Relaxed structures: InAl2As3

One point defect at a time was put into InAl2As3: Al vacancy; Al-on-As antisite (next to 2 Al and 2 In); As vacancy (next to 3 Al and 1 In). The perfect cell has 36 atoms. Its lattice was held, and the atoms relaxed.

InAl2As3 (Cmc21), relaxed in r2SCAN:
{"group": "Cmc2_1", "cell": {"a": 12.297, "b": 7.103, "c": 6.742}, "sites": [["Al", "8b", 0.1693, 0.1642, 0.4995], ["As", "4a", 0, 0.3151, 0.6073], ["As", "8b", 0.1762, 0.1573, 0.1334], ["In", "4a", 0, 0.3278, 0.9987]]}

A neutral Al vacancy in InAl2As3 (Cmc21), 36-atom cell, spin-polarized, relaxed in r2SCAN:
35
Lattice="-6.1486 3.5515 -6.7418 6.1486 3.5515 -6.7418 0 -7.1029 -6.7418" pbc="T T T"
As -0.02 2.222 -17.601
As -3.995 -2.428 -14.358
As 3.969 -2.443 -14.392
As -2.167 1.131 -14.391
As 2.166 1.118 -14.4
As 0.005 -2.255 -14.215
As -0.012 4.862 -14.22
Al -2.072 -1.157 -13.505
Al 2.075 -1.164 -13.488
In 0.004 2.33 -13.481
As -3.963 -4.67 -11.023
As 3.888 -4.74 -10.976
As -2.181 -1.093 -11.025
As 2.152 -1.117 -11.019
As 3.985 2.428 -11.019
As -3.981 2.553 -10.976
As 0.139 -4.938 -10.775
As 0.012 2.244 -10.844
Al -4.073 -2.382 -10.127
In -0.001 -2.38 -10.128
Al 4.027 -2.432 -10.123
Al -2.096 1.223 -10.113
Al 2.085 1.163 -10.097
In -0.042 4.785 -10.119
As -2.15 1.118 -7.644
As 2.164 1.12 -7.636
As 0.005 -2.222 -7.481
In -0.021 -4.761 -6.766
Al -4.068 2.371 -6.762
Al -2.082 -1.167 -6.745
Al 2.085 -1.16 -6.692
In 0.007 2.319 -6.656
Al 4.062 2.386 -6.693
In 0.036 -2.297 -3.385
Al -2.023 1.163 -3.378

A neutral Al vacancy in InAl2As3 (Cmc21), 36-atom cell, spin-polarized, relaxed in PBEsol (doubtful):
35
Lattice="-6.1372 3.5453 -6.7289 6.1372 3.5453 -6.7289 0 -7.0906 -6.7289" pbc="T T T"
As -0.022 2.22 -17.564
As -3.996 -2.422 -14.62
As 2.155 1.119 -14.355
As 3.982 -2.426 -14.343
As -2.161 1.115 -14.347
As -0.018 -2.253 -14.18
As 0.003 4.861 -14.181
Al -2.156 -1.209 -13.501
Al 2.065 -1.164 -13.456
In 0.001 2.329 -13.45
As -3.951 -4.657 -11.002
As -2.178 -1.093 -11.006
As 2.136 -1.128 -10.986
As 3.993 2.425 -10.985
As 3.805 -4.794 -10.922
As -3.98 2.642 -10.922
As 0.008 2.255 -10.82
As 0.228 -4.965 -10.725
Al 4.013 -2.455 -10.1
Al -4.066 -2.376 -10.092
In -0.012 -2.393 -10.099
Al -2.108 1.235 -10.094
Al 2.08 1.163 -10.082
In -0.047 4.794 -10.098
As -2.154 1.131 -7.614
As 2.156 1.12 -7.618
As 0.005 -2.248 -7.451
In 0.07 -4.808 -6.755
Al -4.057 2.469 -6.768
Al -2.076 -1.164 -6.726
Al 2.077 -1.16 -6.667
Al 4.056 2.382 -6.666
In 0.007 2.317 -6.63
In 0.055 -2.291 -3.372
Al -1.992 1.173 -3.365

A neutral Al-on-As antisite (next to 2 Al and 2 In) in InAl2As3 (Cmc21), 36-atom cell, relaxed in r2SCAN:
36
Lattice="-6.1486 3.5515 -6.7418 6.1486 3.5515 -6.7418 0 -7.1029 -6.7418" pbc="T T T"
As 0 2.196 -17.538
As -4.004 -2.443 -14.387
As 4.004 -2.443 -14.387
As -2.194 1.112 -14.405
As 2.194 1.112 -14.405
As 0 -2.234 -14.229
As 0 4.841 -14.208
Al -2.099 -1.173 -13.515
Al 2.099 -1.173 -13.515
In 0 2.3 -13.486
As -2.173 -1.119 -11.08
As 2.173 -1.119 -11.08
As -3.978 -4.677 -11.013
As 3.978 -4.677 -11.013
As 0 -4.855 -10.879
As -3.96 2.442 -10.938
As 3.96 2.442 -10.938
As 0 2.227 -10.847
Al -4.036 -2.382 -10.131
Al 4.036 -2.382 -10.131
In 0 -2.303 -10.094
Al -2.066 1.123 -10.116
Al 2.066 1.123 -10.116
In 0 4.767 -10.115
As -2.164 1.119 -7.651
As 2.164 1.119 -7.651
Al 0 -2.209 -7.52
In 0 -4.748 -6.679
In 0 2.332 -6.746
Al -4.079 2.384 -6.733
Al 4.079 2.384 -6.733
Al -2.179 -1.105 -6.628
Al 2.179 -1.105 -6.628
In 0 -2.357 -3.368
Al -2.058 1.19 -3.36
Al 2.058 1.19 -3.36

A neutral Al-on-As antisite (next to 2 Al and 2 In) in InAl2As3 (Cmc21), 36-atom cell, relaxed in PBEsol:
36
Lattice="-6.1372 3.5453 -6.7289 6.1372 3.5453 -6.7289 0 -7.0906 -6.7289" pbc="T T T"
As 0 2.198 -17.508
As -4.009 -2.434 -14.356
As 4.009 -2.434 -14.356
As -2.19 1.113 -14.379
As 2.19 1.113 -14.379
As 0 -2.24 -14.206
As 0 4.822 -14.183
Al -2.095 -1.173 -13.499
Al 2.095 -1.173 -13.499
In 0 2.289 -13.464
As -2.161 -1.12 -11.064
As 2.161 -1.12 -11.064
As -3.976 -4.671 -10.992
As 3.976 -4.671 -10.992
As 0 -4.831 -10.861
As -3.956 2.436 -10.904
As 3.956 2.436 -10.904
As 0 2.23 -10.832
Al -4.026 -2.376 -10.114
Al 4.026 -2.376 -10.114
In 0 -2.294 -10.077
Al -2.057 1.118 -10.094
Al 2.057 1.118 -10.094
In 0 4.757 -10.096
As -2.154 1.112 -7.632
As 2.154 1.112 -7.632
Al 0 -2.192 -7.508
In 0 -4.727 -6.665
In 0 2.324 -6.735
Al -4.072 2.376 -6.722
Al 4.072 2.376 -6.722
Al -2.172 -1.11 -6.605
Al 2.172 -1.11 -6.605
In 0 -2.355 -3.359
Al -2.052 1.194 -3.352
Al 2.052 1.194 -3.352

A neutral As vacancy (next to 3 Al and 1 In) in InAl2As3 (Cmc21), 36-atom cell, spin-polarized, relaxed in r2SCAN:
35
Lattice="-6.1486 3.5515 -6.7418 6.1486 3.5515 -6.7418 0 -7.1029 -6.7418" pbc="T T T"
As 0.043 2.193 -17.797
As 2.134 -1.12 -17.713
As 2.166 1.125 -14.376
As -2.186 1.153 -14.399
As 4.099 -2.41 -14.345
As -0.015 -2.212 -14.195
As -0.04 4.871 -14.232
Al 2.144 -1.164 -13.483
In 0.005 2.332 -13.456
Al -2.058 -1.089 -13.419
As -2.19 -1.088 -10.971
As 2.172 -1.107 -11.013
As 3.981 2.426 -11.015
As 3.906 -4.673 -10.949
As -4.03 2.503 -10.94
As -0.107 -4.79 -10.841
As -0.018 2.244 -10.82
Al 4.115 -2.354 -10.157
Al -4.112 -2.369 -10.093
Al -2.119 1.211 -10.088
Al 2.075 1.174 -10.11
In -0.051 4.78 -10.091
In 0.004 -2.261 -10.038
As -2.201 1.131 -7.621
As 2.136 1.134 -7.633
As 0.041 -2.372 -7.411
In 0.586 -5.123 -7.115
Al -2.043 -1.212 -6.739
Al 2.04 -1.14 -6.718
Al -4.126 2.355 -6.68
In -0.029 2.351 -6.742
Al 4.026 2.405 -6.723
In -0.014 -2.415 -3.42
Al -2.122 1.136 -3.32
Al 1.923 1.255 -3.321

A neutral As vacancy (next to 3 Al and 1 In) in InAl2As3 (Cmc21), 36-atom cell, spin-polarized, relaxed in PBEsol:
35
Lattice="-6.1372 3.5453 -6.7289 6.1372 3.5453 -6.7289 0 -7.0906 -6.7289" pbc="T T T"
As 0.025 2.21 -17.728
As -2.187 1.133 -14.366
As 4.077 -2.392 -14.314
As 2.151 1.125 -14.346
As -0.032 -2.232 -14.176
As -0.027 4.879 -14.203
Al -2.14 -1.159 -13.466
Al 2.111 -1.162 -13.455
In 0 2.331 -13.439
As -3.991 -4.64 -10.996
As -2.19 -1.11 -10.992
As 2.153 -1.111 -10.99
As 3.974 2.43 -10.993
As 3.926 -4.673 -10.922
As -4.014 2.478 -10.92
As -0.045 -4.811 -10.771
As -0.012 2.246 -10.814
Al -4.105 -2.36 -10.071
Al 4.092 -2.352 -10.125
Al -2.099 1.186 -10.086
Al 2.071 1.171 -10.095
In -0.014 4.773 -10.084
In -0.008 -2.27 -10.03
As -2.181 1.142 -7.613
As 2.14 1.128 -7.62
As 0.025 -2.361 -7.403
In 0.512 -5.067 -7.01
Al -2.053 -1.195 -6.726
Al 2.035 -1.144 -6.707
In -0.008 2.331 -6.701
Al -4.097 2.444 -6.74
Al 4.022 2.405 -6.708
In -0.022 -2.391 -3.398
Al -2.108 1.15 -3.321
Al 1.997 1.207 -3.239
